Relaxed structures: W3MoN4

Films of W3MoN4 were cut with (010) or (110) faces. Each has the bulk's composition, and bare surfaces. Indices refer to the conventional cell of the ordered crystal (Pmn21). On the hexagonal axes of the simpler crystal in which Mo and W aren't told apart, (010) is of the type {11-20} and (110) is of the type {11-22}. The in-plane lattice was held at the bulk's, and all atoms relaxed.

The (010) surface of W3MoN4 (Pmn21), 11.4 Å film, relaxed in r2SCAN:
32
Lattice="4.9466 0 0 0 5.747 0 0 0 22.9759" pbc="T T F"
N 0.816 1.462 6.562
N 0.816 4.285 6.562
Mo 2.366 0 6.668
W 2.345 2.873 6.673
W 0.046 0 7.82
N 3.354 1.461 7.914
W 0.028 2.873 7.858
N 3.354 4.286 7.914
W 2.496 0 9.316
W 2.51 2.873 9.337
N 0.843 1.395 9.351
N 0.843 4.352 9.351
W 0.001 0 10.749
Mo 4.938 2.873 10.726
N 3.288 1.433 10.753
N 3.288 4.314 10.753
Mo 2.464 0 12.25
N 0.814 1.441 12.222
W 2.474 2.873 12.227
N 0.814 4.306 12.222
W 0.036 0 13.639
N 3.316 1.478 13.625
N 3.316 4.269 13.625
W 0.023 2.873 13.66
W 2.501 0 15.118
N 0.88 1.413 15.062
N 0.88 4.334 15.062
W 2.52 2.873 15.156
W 4.818 0 16.303
Mo 4.839 2.873 16.308
N 3.289 1.412 16.414
N 3.289 4.335 16.414

The (010) surface of W3MoN4 (Pmn21), 11.4 Å film, relaxed in PBEsol:
32
Lattice="4.9244 0 0 0 5.7174 0 0 0 22.9759" pbc="T T F"
N 0.826 1.452 6.581
N 0.826 4.266 6.581
Mo 2.357 0 6.687
W 2.34 2.859 6.687
W 0.047 0 7.839
N 3.338 1.448 7.922
W 0.031 2.859 7.88
N 3.338 4.27 7.922
W 2.481 0 9.331
W 2.491 2.859 9.345
N 0.833 1.395 9.36
N 0.833 4.322 9.36
Mo 4.914 2.859 10.736
W 4.919 0 10.755
N 3.269 1.427 10.759
N 3.269 4.29 10.759
Mo 2.452 0 12.24
N 0.806 1.432 12.217
W 2.457 2.859 12.221
N 0.806 4.286 12.217
W 0.028 0 13.631
N 3.295 1.464 13.616
W 0.019 2.859 13.645
N 3.295 4.254 13.616
W 2.493 0 15.096
N 0.876 1.411 15.054
W 2.509 2.859 15.137
N 0.876 4.306 15.054
W 4.803 0 16.289
Mo 4.82 2.859 16.289
N 3.288 1.407 16.395
N 3.288 4.31 16.395

The (110) surface of W3MoN4 (Pmn21), 8.1 Å film, relaxed in r2SCAN:
32
Lattice="8.107 0 0 0 4.9466 0 0 0 20.0679" pbc="T T F"
W 3.452 0.017 6.649
N 1.386 0.805 6.625
N 5.331 0.769 6.613
Mo 7.554 0.007 6.669
W 0.481 2.449 7.497
W 4.528 2.457 7.496
N 6.478 3.274 7.498
N 2.445 3.306 7.563
W 1.459 0 8.545
N 3.526 0.845 8.532
W 5.513 4.919 8.52
N 7.601 0.852 8.558
W 2.504 2.513 9.507
Mo 6.539 2.502 9.489
N 0.47 3.317 9.531
N 4.501 3.297 9.542
N 1.5 0.844 10.537
N 5.576 0.824 10.526
Mo 3.538 0.028 10.578
W 7.573 0.04 10.56
W 4.564 2.446 11.548
W 0.511 2.474 11.523
N 2.476 3.325 11.51
N 6.552 3.318 11.535
N 7.632 0.832 12.505
N 3.6 0.801 12.57
W 1.489 4.922 12.571
W 5.549 4.93 12.572
Mo 2.524 2.481 13.399
W 6.626 2.49 13.419
N 0.585 3.278 13.443
N 4.747 3.242 13.455

The (110) surface of W3MoN4 (Pmn21), 8.1 Å film, relaxed in PBEsol:
32
Lattice="8.0703 0 0 0 4.9244 0 0 0 20.0679" pbc="T T F"
N 1.377 0.802 6.637
N 5.323 0.769 6.621
W 3.43 0.017 6.659
Mo 7.5 0.01 6.68
W 0.481 2.44 7.517
W 4.514 2.447 7.513
N 6.465 3.262 7.502
N 2.44 3.286 7.558
N 3.516 0.841 8.533
W 5.487 4.901 8.534
N 7.565 0.843 8.554
W 1.452 4.92 8.554
W 2.497 2.501 9.51
Mo 6.516 2.494 9.491
N 0.468 3.296 9.535
N 4.485 3.281 9.542
N 1.493 0.834 10.533
N 5.547 0.819 10.526
Mo 3.516 0.032 10.576
W 7.535 0.039 10.558
W 4.545 2.439 11.534
W 0.51 2.458 11.514
N 2.467 3.305 11.514
N 6.516 3.303 11.535
N 7.592 0.824 12.51
N 3.567 0.799 12.565
W 1.48 4.902 12.551
W 5.518 4.91 12.554
Mo 2.531 2.472 13.388
W 6.602 2.479 13.409
N 4.709 3.231 13.447
N 0.584 3.265 13.431
